Relaxed structures: Sr3Al2P4

In Sr3Al2P4, a fraction x of the P atoms was replaced by As. Every composition used one cell of 18 atoms with 8 of these sites, and the atoms and the lattice relaxed.

Sr6Al4AsP7 (P1), relaxed in PBEsol:
18
Lattice="6.5656 -5.0682 0.0232 6.5734 5.0783 0.0179 -0.1219 -0.0036 6.6142" pbc="T T T"
As 8.054 -1.762 0.205
Sr 8.182 1.352 0.295
P 2.089 -0.814 0.513
Al 10.472 -1.236 0.574
Sr 6.52 -4.095 1.69
Al 2.646 -1.257 2.784
P 10.987 -0.82 2.855
Sr 4.909 1.316 3.045
P 4.963 -1.8 3.16
P 8.051 1.8 3.499
Sr 8.107 -1.312 3.58
P 2.042 0.816 3.809
Al 10.374 1.256 3.877
Sr 6.491 4.087 4.978
P 10.933 0.826 6.149
Al 2.6 1.229 6.079
Sr 4.817 -1.321 6.345
P 4.916 1.793 6.461

Sr6Al4As5P3 (P1), relaxed in PBEsol:
18
Lattice="6.6563 -5.141 0.0385 6.6648 5.152 0.0335 -0.1083 -0.0034 6.6988" pbc="T T T"
As 8.179 -1.793 0.195
Sr 8.325 1.336 0.337
As 2.103 -0.854 0.51
Al 10.595 -1.238 0.553
Sr 6.621 -4.136 1.713
Al 2.657 -1.27 2.874
As 11.144 -0.842 2.916
Sr 4.971 1.328 3.125
As 5.078 -1.801 3.229
P 8.182 1.838 3.584
Sr 8.221 -1.329 3.653
P 2.058 0.84 3.841
Al 10.491 1.285 4
Sr 6.598 4.167 5.044
Al 2.627 1.261 6.108
P 11.102 0.84 6.259
Sr 4.923 -1.362 6.475
As 5.042 1.798 6.521

Sr3Al2As3P (C2), relaxed in PBEsol:
{"group": "C2", "cell": {"a": 13.377, "b": 10.328, "c": 6.71, "beta": 90.61}, "sites": [["Al", "4c", 0.2043, 0.8793, 0.1752], ["Al", "4c", 0.2049, 0.1228, 0.66], ["As", "4c", 0.1146, 0.6756, 0.2798], ["As", "4c", 0.1147, 0.3247, 0.772], ["As", "4c", 0.159, 0.9171, 0.8236], ["P", "4c", 0.1589, 0.0815, 0.3223], ["Sr", "2a", 0, 0.0973, 0], ["Sr", "2b", 0, 0.9067, 0.5], ["Sr", "4c", 0.1223, 0.368, 0.2868], ["Sr", "4c", 0.1246, 0.6288, 0.7875]]}
